Hexagonal Sc4GaC2Bi from first principles

The starting structure is a calculated one from the Open Quantum Materials Database.

How was it computed?
The geometry is from r2SCAN (our DFT code, 500 eV cutoff) under symmetry constraints. Single-point runs followed with the hybrid HSE06 (our DFT code). Values from PBEsol (our DFT code) and the machine-learned potential PET-OMat-S follow a separate relaxation.

Computing times, on virtual CPUs of a shared Intel Xeon server
Method | k-points | One run
r2SCAN (our DFT code) | 13×13×3 | 86 s on 1 CPU
r2SCAN (VASP) | 13×13×3 | not given
PBEsol (our DFT code) | 13×13×3 | 39 s on 1 CPU
r2SCAN+D3(BJ) (our DFT code) | 13×13×3 | 59 s on 1 CPU
HSE06 (our DFT code) | 12×12×3 | 2.5 min on 8 CPUs
HISS (our DFT code) | 12×12×3 | 2 min on 8 CPUs
PET-OMat-S | n/a | under 1 s on 1 CPU
One run is the wall time to compute the 8-atom cell from scratch, at fixed geometry with those k-points, plus any analysis of its bands, orbitals and charges, which differs between methods.

The formation energy's elemental references include diamond-cubic C. HSE06 tends to make a metal's bands too wide and its moments too large, so a GGA is often nearer to measurement. The density of states is a broadened average over interpolated bands, and can be 20% or more from the value at the Fermi level itself.

Where are the atoms?
The crystal is hexagonal, P-6m2 (No. 187), with a = 3.389 Å, c = 14.485 Å. Its sites are C 2h (1/3, 2/3, 0.2468); Sc 2i (2/3, 1/3, 0.3244), 2g (0, 0, 0.1572); Ga 1e (2/3, 1/3, 0); Bi 1b (0, 0, 1/2).

What does the calculation predict?
Property | r2SCAN | HSE06 | PBEsol | PET-OMat-S
Formation energy (eV/atom) | −0.755 | n/a | −0.652 | −0.617
Volume per atom (Å³) | 18.01 | n/a | 17.56 | 18.27
Bulk modulus (GPa) | n/a | n/a | 96 | 87
Density of states at E_F (states/eV per atom) | 0.28 | 0.21 | 0.39 | n/a
Shear modulus (GPa) | n/a | n/a | 58 | 58
Debye temperature from elasticity (K) | n/a | n/a | 406 | 406
Highest phonon at Γ (cm⁻¹) | n/a | n/a | 539 | 518

It has no band gap in r2SCAN, and the states at the Fermi level are mainly Sc d. It has none in HSE06 or HISS either.

What is known of its stability?
At 0 K, PBEsol finds no imaginary vibration at the zone centre, though PET-OMat-S finds it unstable, with imaginary vibration in a supercell of 32 atoms (down to 43i cm⁻¹).